Relaxed structures: SnGe

The crystal structure of SnGe was changed from P21 to zinc blende or wurtzite. The composition was held, and the atoms and the lattice relaxed within each structure's symmetry.

SnGe (P21), relaxed in r2SCAN (our DFT code):
{"group": "P2_1", "cell": {"a": 6.344, "b": 6.393, "c": 7.668, "beta": 90.55}, "sites": [["Ge", "2a", 0.1746, 0.5984, 0.3775], ["Ge", "2a", 0.3491, 0.3978, 0.8672], ["Ge", "2a", 0.4334, 0.1404, 0.6325], ["Sn", "2a", 0.0681, 0.861, 0.1214], ["Sn", "2a", 0.1245, 0.1837, 0.3835], ["Sn", "2a", 0.3912, 0.8188, 0.8615]]}

SnGe (P21), relaxed in AM05 (VASP):
{"group": "P2_1", "cell": {"a": 6.334, "b": 6.362, "c": 7.492, "beta": 90.69}, "sites": [["Ge", "2a", 0.1719, 0.6041, 0.3786], ["Ge", "2a", 0.3539, 0.3944, 0.8675], ["Ge", "2a", 0.4342, 0.1459, 0.6183], ["Sn", "2a", 0.0637, 0.8535, 0.1044], ["Sn", "2a", 0.1185, 0.1859, 0.3674], ["Sn", "2a", 0.3969, 0.8162, 0.8457]]}

SnGe (P21), relaxed in SCAN (VASP):
{"group": "P2_1", "cell": {"a": 6.339, "b": 6.389, "c": 7.644, "beta": 90.52}, "sites": [["Ge", "2a", 0.1735, 0.5995, 0.3785], ["Ge", "2a", 0.3499, 0.3972, 0.8677], ["Ge", "2a", 0.4338, 0.1429, 0.6294], ["Sn", "2a", 0.0682, 0.8586, 0.1178], ["Sn", "2a", 0.1245, 0.1831, 0.3797], ["Sn", "2a", 0.3928, 0.8186, 0.8577]]}

SnGe (P21), relaxed in LDA (CP2K):
{"group": "P2_1", "cell": {"a": 6.242, "b": 6.284, "c": 7.412, "beta": 90.58}, "sites": [["Ge", "2a", 0.1722, 0.6022, 0.3793], ["Ge", "2a", 0.3514, 0.3952, 0.8675], ["Ge", "2a", 0.4341, 0.1426, 0.6236], ["Sn", "2a", 0.066, 0.8577, 0.1124], ["Sn", "2a", 0.1226, 0.1861, 0.3728], ["Sn", "2a", 0.3931, 0.8163, 0.8528]]}

SnGe (P63mc), relaxed in AM05 (VASP):
{"group": "P6_3mc", "cell": {"a": 4.329, "c": 7.116}, "sites": [["Ge", "2b", "1/3", "2/3", 0.3754], ["Sn", "2b", "1/3", "2/3", 0.0006]]}

SnGe (P63mc), relaxed in SCAN (VASP):
{"group": "P6_3mc", "cell": {"a": 4.321, "c": 7.119}, "sites": [["Ge", "2b", "1/3", "2/3", 0.3752], ["Sn", "2b", "1/3", "2/3", 0.0008]]}
